Crystal record: BaSrTiO4 (I4mm)

The starting structure is that of Sr2TiO4 (I4/mmm), with 1/2 of the Sr replaced by Ba in one ordered arrangement.

Method
The geometry is from PBEsol (Quantum ESPRESSO, 40 Ry cutoff) under symmetry constraints. Single-point runs followed with the hybrid HSE06 (VASP) and r2SCAN (VASP). Values from the machine-learned potential SevenNet-l3i5 follow a separate relaxation.

Computing times, on virtual CPUs of a shared server
Method | k-points | One run
PBEsol (Quantum ESPRESSO) | 6×6×6 | 2.1 min on 1 CPU
r2SCAN (VASP) | 6×6×6 | not given
HSE06 (VASP) | 4×4×4 | not given
SevenNet-l3i5 | n/a | under 1 s on 1 CPU
One run is the wall time to compute the 7-atom cell from scratch, at fixed geometry with those k-points, plus any analysis of its bands, orbitals and charges, which differs between methods.

Structure
The crystal is tetragonal (I4mm). Its primitive cell in POSCAR format:
BaSrTiO4
1.0
-3.9331 0 0
0 3.9331 0
1.9665 -1.9665 -6.46
O Ti Sr Ba
4 1 1 1
Direct
0.1523 0.1523 0.3046
0.8458 0.8458 0.6917
0.0041 0.5041 0.0082
0.5041 0.0041 0.0082
0.0014 0.0014 0.0028
0.6404 0.6404 0.2807
0.3519 0.3519 0.7038

Ti has 6 O at 1.95 to 2.01 Å.

Properties
Property | Method and value
Band gap (eV) | PBEsol gives 1.92, HSE06 gives 3.41, r2SCAN gives 2.35
Formation energy (eV/atom) | PBEsol gives −3.120, SevenNet-l3i5 gives −2.996
Volume per atom (Å³) | PBEsol gives 14.28, SevenNet-l3i5 gives 14.94
Bulk modulus (GPa) | PBEsol gives 124
Shear modulus (GPa) | PBEsol gives 64
Debye temperature from elasticity (K) | PBEsol gives 461

In PBEsol the gap is indirect; the valence edge is mainly O p; the conduction edge is mainly Ti d.

Stability
At 0 K, PBEsol finds no imaginary vibration at the zone centre, though SevenNet-l3i5 finds it unstable, with imaginary vibration at the zone centre (down to 82i cm⁻¹).